Relaxed structures: Mo2Co2Ni

Films of Mo2Co2Ni with (110) faces were cut to different thicknesses. Each has the bulk's composition, and bare surfaces. Indices refer to the conventional cell of the ordered crystal (I4/mmm). The in-plane lattice was held at the bulk's, and all atoms relaxed.

The (110) surface of Mo2Co2Ni (I4/mmm), 3.7 Å film, spin-polarized, relaxed in PBEsol:
10
Lattice="3.6767 0 0 -1.8383 9.1246 0 0 0 14.8384" pbc="T T F"
Ni 1.838 0 6.413
Co 0 1.492 6.643
Mo 1.838 3.37 6.611
Mo 0 5.754 6.611
Co 1.838 7.632 6.643
Co 1.838 1.492 8.195
Mo 0 3.37 8.228
Mo 1.838 5.754 8.228
Co 0 7.632 8.195
Ni 0 0 8.426

The (110) surface of Mo2Co2Ni (I4/mmm), 5.5 Å film, spin-polarized, relaxed in PBEsol:
15
Lattice="3.6767 0 0 -1.8383 9.1246 0 0 0 16.6767" pbc="T T F"
Mo 1.838 3.562 6.435
Mo 0 5.563 6.435
Co 0 1.669 6.634
Co 1.838 7.455 6.634
Ni 1.838 0 6.684
Ni 0 0 8.338
Co 1.838 1.705 8.338
Mo 0 3.456 8.338
Mo 1.838 5.669 8.338
Co 0 7.42 8.338
Ni 1.838 0 9.993
Co 0 1.669 10.043
Co 1.838 7.455 10.043
Mo 1.838 3.562 10.242
Mo 0 5.563 10.242

The (110) surface of Mo2Co2Ni (I4/mmm), 7.4 Å film, spin-polarized, relaxed in PBEsol:
20
Lattice="3.6767 0 0 -1.8383 9.1246 0 0 0 18.5151" pbc="T T F"
Mo 1.838 3.271 6.486
Mo 0 5.853 6.486
Ni 1.838 0 6.668
Co 0 1.584 6.653
Co 1.838 7.541 6.653
Mo 0 3.462 8.245
Mo 1.838 5.663 8.245
Ni 0 0 8.399
Co 1.838 1.672 8.365
Co 0 7.453 8.365
Ni 1.838 0 10.116
Co 0 1.672 10.15
Co 1.838 7.453 10.15
Mo 1.838 3.462 10.27
Mo 0 5.663 10.27
Ni 0 0 11.847
Co 1.838 1.584 11.862
Co 0 7.541 11.862
Mo 0 3.271 12.029
Mo 1.838 5.853 12.029
